Relaxed structures: Mg3PdCu8

Shear strain was applied to Mg3PdCu8 between [100] and [001]. The strain is the decrease of the right angle between them, in hundredths of a radian. Indices refer to the conventional cell of the ordered crystal (P-4m2). On the cubic axes of the simpler crystal in which Mg and Pd aren't told apart, [001] is of the type <100> and [100] is of the type <110>. Only the atoms relaxed in the strained cells.

Mg3PdCu8 (P-4m2), +2.25% shear strain between [100] and [001], relaxed in PBEsol (VASP):
{"group": "Pm", "cell": {"a": 4.829, "b": 4.829, "c": 6.938, "beta": 91.29}, "sites": [["Cu", "1a", 0.2493, 0, 0.8743], ["Cu", "1a", 0.7486, 0, 0.8754], ["Cu", "1b", 0.2522, 0.5, 0.3731], ["Cu", "1b", 0.7501, 0.5, 0.3743], ["Cu", "2c", 0.5001, 0.251, 0.6263], ["Cu", "2c", 0.9994, 0.2503, 0.1251], ["Mg", "1a", 0.0012, 0, 0.5], ["Mg", "1a", 0.4996, 0, 0.231], ["Mg", "1b", 0.9998, 0.5, 0.769], ["Pd", "1b", 0.5001, 0.5, 0.0001]]}

Mg3PdCu8 (P-4m2), +4.5% shear strain between [100] and [001], relaxed in PBEsol (VASP):
{"group": "Pm", "cell": {"a": 4.83, "b": 4.829, "c": 6.939, "beta": 92.58}, "sites": [["Cu", "1a", 0.2481, 0, 0.8737], ["Cu", "1a", 0.7474, 0, 0.876], ["Cu", "1b", 0.2538, 0.5, 0.3723], ["Cu", "1b", 0.7515, 0.5, 0.375], ["Cu", "2c", 0.5002, 0.2511, 0.6263], ["Cu", "2c", 0.9988, 0.2503, 0.1252], ["Mg", "1a", 0.0023, 0, 0.4998], ["Mg", "1a", 0.4993, 0, 0.231], ["Mg", "1b", 0.9996, 0.5, 0.7691], ["Pd", "1b", 0.4999, 0.5, 0.0002]]}

Mg3PdCu8 (P-4m2), +6.75% shear strain between [100] and [001], relaxed in PBEsol (VASP):
{"group": "Pm", "cell": {"a": 4.832, "b": 4.829, "c": 6.941, "beta": 93.87}, "sites": [["Cu", "1a", 0.2472, 0, 0.8731], ["Cu", "1a", 0.7465, 0, 0.8765], ["Cu", "1b", 0.255, 0.5, 0.3717], ["Cu", "1b", 0.7526, 0.5, 0.3754], ["Cu", "2c", 0.5004, 0.2511, 0.6263], ["Cu", "2c", 0.9983, 0.2503, 0.1253], ["Mg", "1a", 0.0034, 0, 0.4995], ["Mg", "1a", 0.4989, 0, 0.2309], ["Mg", "1b", 0.9994, 0.5, 0.7693], ["Pd", "1b", 0.4995, 0.5, 0.0003]]}
